Computed properties of AuAlSeS (P2)

This crystal was built from AuAlS2 (P2/c) by replacing 50% of the S by Se in an ordered pattern.

How was it computed?
The geometry is from HSE06 (our DFT code, 420 eV cutoff) under symmetry constraints. Values from r2SCAN (our DFT code) and the machine-learned potential SevenNet-0 follow a separate relaxation.

Computing times, on virtual CPUs of a shared Intel Xeon server
Method | k-points | One run
HSE06 (our DFT code) | 3×5×3 | 4 min on 1 CPU
r2SCAN (our DFT code) | 4×8×5 | 2.9 min on 2 CPUs
LAK (VASP) | 4×8×5 | not given
mBEEF (VASP) | 4×8×5 | not given
sX-LDA (VASP) | 2×4×3 | not given
SevenNet-0 | n/a | under 1 s on 1 CPU
One run is the wall time to compute the 8-atom cell from scratch, at fixed geometry with those k-points, plus any analysis of its bands, orbitals and charges, which differs between methods. Semilocal runs correct the energies, forces and stresses of HSE06 (our DFT code) for a coarse k-mesh, and a single run's time leaves them out.

The formation energy's elemental references include the S8 molecule. The HSE06 k-mesh is coarse, which can put its gap about 0.05 eV off.

What does the calculation predict?
Property | HSE06 | r2SCAN | SevenNet-0
Band gap (eV) | 1.39 | 1.00 | n/a
Formation energy (eV/atom) | −0.691 | −0.703 | −0.597
Volume per atom (Å³) | 20.36 | 20.34 | 20.99
Bulk modulus (GPa) | n/a | n/a | 62
Harmonic-mean electron mass (m_e) | n/a | 0.337 | n/a
Harmonic-mean hole mass (m_e) | n/a | 0.42 | n/a

In HSE06 the gap is indirect. PBEsol in our DFT code disagrees on the band gap, giving 0.50 eV.

What is known of its stability?
At 0 K, HSE06 finds no imaginary vibration at the zone centre. Its HSE06 energy of mixing from AuAlS2 and AuAlSe2 in the P2/c structure is +9 meV/atom.

Where are the atoms?
The crystal is monoclinic (P2). Its primitive cell in extended XYZ format, in Å:
8
Lattice="-0.8838 0 -7.0563 0 3.6668 0 6.2925 0 -0.0187" pbc="T T T"
Al 1.131 0.841 -3.533
Al 4.278 2.863 -3.542
Se 3.208 0.938 -2.125
Se 5.347 0.938 -4.96
S 2.216 2.765 -4.769
S 0.047 2.765 -2.297
Au -0.005 3.611 -0.124
Au 2.268 3.611 -6.942